Computed properties of SrCaHfRuO6 (F-43m)

This crystal was modelled from SrCaZrFeO6 (F-43m) by replacing Zr by Hf, then replacing Fe by Ru.

How was it computed?
VASP relaxed the cell in PBE, with PBE PAW potentials (O, Ca_sv, Sr_sv, Ru_pv, Hf_pv), a 520 eV cutoff, Gaussian smearing of 0.1 eV. A copy was also relaxed with the machine-learned potential PET-OMat-S.

Computing times, on virtual CPUs of a shared server
Method | k-points | One run
PBE (VASP) | 7×7×7 | 3.5 min on 1 CPU
r2SCAN (VASP) | 7×7×7 | 6 min on 2 CPUs
PET-OMat-S | n/a | under 1 s on 1 CPU
One run is the wall time to compute the 10-atom cell from scratch, at fixed geometry with those k-points, plus any analysis of its bands, orbitals and charges, which differs between methods.

A machine-learned potential finds that this structure, once disturbed, distorts and gains at least 42 meV per atom. The density of states is a broadened average over interpolated bands, and can be 20% or more from the value at the Fermi level itself. PBE often misses the gap of magnetic compounds like this one. Bulk SrCaHfRuO6 was computed with parallel spins. At its relaxed geometry under PBE, one antiparallel start ends about 85 meV per magnetic atom higher, and no other order was tried.

What does the calculation predict?
Formation energy (eV/atom): PBE gives −2.552
Spin moment per atom (μB): PBE gives 0.20
Volume per atom (Å³): PBE gives 13.02, PET-OMat-S gives 13.00
Density of states at E_F (states/eV per atom): PBE gives 0.26

It has no band gap in PBE, and the states at the Fermi level are mainly Ru d and O p.

What is known of its stability?
At 0 K, PET-OMat-S finds it unstable, with imaginary vibration at the zone centre (down to 168i cm⁻¹).

Where are the atoms?
The crystal is cubic (F-43m). Its primitive cell in POSCAR format:
SrCaHfRuO6
1.0
0 4.0226 4.0226
4.0226 0 4.0226
4.0226 4.0226 0
O Ca Ru Sr Hf
6 1 1 1 1
Direct
0.7543 0.2457 0.2457
0.2457 0.7543 0.7543
0.2457 0.7543 0.2457
0.7543 0.2457 0.7543
0.2457 0.2457 0.7543
0.7543 0.7543 0.2457
0.25 0.25 0.25
0 0 0
0.75 0.75 0.75
0.5 0.5 0.5